Relaxed structures: SrCu2Al3

In SrCu2Al3, a fraction x of the Sr atoms was replaced by Ca. Every composition used one cell of 12 atoms with 2 of these sites, and the atoms and the lattice relaxed.

SrCu2Al3 (P6/mmm), relaxed in PBEsol (VASP):
{"group": "P6/mmm", "cell": {"a": 5.481, "c": 4.074}, "sites": [["Al", "3g", 0, 0.5, 0.5], ["Cu", "2c", "1/3", "2/3", 0], ["Sr", "1a", 0, 0, 0]]}

SrCaCu4Al6 (P6/mmm), relaxed in PBEsol (VASP):
{"group": "P6/mmm", "cell": {"a": 5.42, "c": 8.121}, "sites": [["Al", "6i", 0, 0.5, 0.2476], ["Ca", "1a", 0, 0, 0], ["Cu", "2c", "1/3", "2/3", 0], ["Cu", "2d", "1/3", "2/3", 0.5], ["Sr", "1b", 0, 0, 0.5]]}

CaCu2Al3 (P6/mmm), relaxed in PBEsol (VASP):
{"group": "P6/mmm", "cell": {"a": 5.357, "c": 4.046}, "sites": [["Al", "3g", 0, 0.5, 0.5], ["Ca", "1a", 0, 0, 0], ["Cu", "2c", "1/3", "2/3", 0]]}
